Sc2OsCo2Ga10 (P4/mbm)

The starting structure is that of Er2Os3Ga10 (P4/mbm), with the Os on one of its sites replaced by Co, and Er replaced by Sc.

Method
VASP relaxed the atoms and the lattice in PBE, with PBE PAW potentials (Sc_sv, Co, Ga_d, Os), a 520 eV cutoff, Gaussian smearing of 0.1 eV and 3×3×4 k-points along the computed cell's own vectors. The spins are collinear and spin–orbit coupling is left out, so no moment has an orbital part. An atom's moment is the part within a sphere round it, so the atoms' moments needn't add up to the cell's.

Computing times, on virtual CPUs of a shared Intel Xeon server
Method | k-points | Work | Runs | Total CPU time
PBE (VASP) | 3×3×4 | 1 cell of 30 atoms, relaxed | 4 | 8.2 h
A total includes any relaxation, mostly from another method's geometry, and further runs for band edges, spin states, other properties or references, whose cells and meshes can differ.

The PBE formation energy is against the pure elements, each relaxed by the same method, and has no fitted corrections. In a test on known compounds, such values lay typically 0.05 eV per atom from measured enthalpies, and over 0.18 in one case of ten. It doesn't show whether the crystal is stable against other compounds.

Results
Property | Method and value
Net spin moment of the 30-atom cell | PBE gives 0.00 μB
Formation energy | PBE gives −0.399 eV/atom
Volume | PBE gives 15.67 Å³ per atom

In PBE the state given has no atom with a moment of 0.1 μB or more, and no gap or one of under 0.1 eV. Its spins started with sizes of 2.5 μB on Co. The crystal was first relaxed from a start with parallel spins, and two other patterns of signs were then tried at that geometry. Both ended with much the same moments as the first. An order that wasn't tried may lie lower. The relaxation kept the symmetry of the atoms and their starting spins. Any distortions of under 0.02 Å were then averaged out.

Structure
The crystal is tetragonal (P4/mbm). Its 30-atom cell in POSCAR format:
Sc2OsCo2Ga10
1.0
8.6139 0 0
0 8.6139 0
0 0 6.3369
Sc Co Ga Os
4 4 20 2
Direct
0.6772 0.1772 0
0.3228 0.8228 0
0.8228 0.6772 0
0.1772 0.3228 0
0.6758 0.1758 0.5
0.8242 0.6758 0.5
0.1758 0.3242 0.5
0.3242 0.8242 0.5
0.9322 0.2087 0.2912
0.7087 0.4322 0.2912
0.5 0 0.2892
0.5678 0.7087 0.7088
0.2913 0.5678 0.7088
0.7913 0.9322 0.2912
0.9322 0.2087 0.7088
0.2913 0.5678 0.2912
0.0678 0.7913 0.2912
0.7087 0.4322 0.7088
0.4322 0.2913 0.7088
0.0678 0.7913 0.7088
0.2087 0.0678 0.7088
0.7913 0.9322 0.7088
0.2087 0.0678 0.2912
0 0.5 0.7108
0 0.5 0.2892
0.5678 0.7087 0.2912
0.4322 0.2913 0.2912
0.5 0 0.7108
0 0 0
0.5 0.5 0

Spin moments in μB, in the same order of atoms:
PBE: 0.00 0.00 0.00 0.00 0.00 0.00 0.00 0.00 0.00 0.00 0.00 0.00 0.00 0.00 0.00 0.00 0.00 0.00 0.00 0.00 0.00 0.00 0.00 0.00 0.00 0.00 0.00 0.00 0.00 0.00